Trigonal CaWF6 from first principles

This crystal was built from SrMoF6 (P312) by replacing Mo by W, then replacing Sr by Ca.

Our DFT code relaxed the cell in r2SCAN, with our DFT code's soft PAW datasets, plane waves to 500 eV, Gaussian smearing of 0.1 eV. A copy was also relaxed with PBEsol (our DFT code) and r2SCAN+SOC (our DFT code).

Computing times, on virtual CPUs of a shared AMD EPYC server
Method | k-points | One run
r2SCAN (our DFT code) | 8×8×7 | 49 s on 1 CPU
PBEsol (our DFT code) | 8×8×7 | 34 s on 1 CPU
r2SCAN+SOC (our DFT code) | 8×8×7 | 1.7 min on 1 CPU
SCAN+rVV10 (VASP) | 8×8×7 | not given
HSE06 (VASP) | 5×5×4 | not given
RPA@r2SCAN (VASP) | n/a | not given
One run is the wall time to compute the 8-atom cell from scratch, at fixed geometry with those k-points, plus any analysis of its bands, orbitals and charges, which differs between methods. The RPA's time for a cell covers about twenty starts of its program, on the primitive cell and several k-meshes, which count as one run.

The density of states is a broadened average over interpolated bands, and can be 20% or more from the value at the Fermi level itself.

The crystal is trigonal (P312). Its primitive cell in extended XYZ format, in Å:
8
Lattice="0 -4.4984 2.5972 0 4.4984 2.5972 -5.1594 0 0" pbc="T T T"
F -1.385 1.457 1.034
F -1.385 0.167 3.415
F -1.385 2.874 3.342
F -3.774 1.457 4.16
F -3.774 0.167 1.779
F -3.774 2.874 1.852
Ca 0 0 0
W -2.58 1.499 2.597

Formation energy (eV/atom): r2SCAN gives −3.055, PBEsol gives −2.839, r2SCAN+SOC gives −3.087
Volume per atom (Å³): r2SCAN gives 15.07, PBEsol gives 15.27, r2SCAN+SOC gives 15.12
Bulk modulus (GPa): PBEsol gives 32
Density of states at E_F (states/eV per atom): r2SCAN gives 1.95, PBEsol gives 1.96, r2SCAN+SOC gives 1.34
Shear modulus (GPa): PBEsol gives 14
Debye temperature from elasticity (K): PBEsol gives 231

It has no band gap in r2SCAN, and the states at the Fermi level are mainly W d. The hybrid HISS in our DFT code has no result, as its electronic state failed the program's own checks. The hybrid HSE06 in our DFT code has no result, as its electronic state failed the program's own checks.

At 0 K, r2SCAN finds no imaginary vibration at the zone centre. The RPA's numerical error is about 5 meV per atom in a crystal with a clear gap and 15 in one without, or at times three times that, so it doesn't resolve smaller differences. In RPA@r2SCAN (VASP), at the r2SCAN geometry, this crystal's formation energy from the elements is −3.038 eV/atom.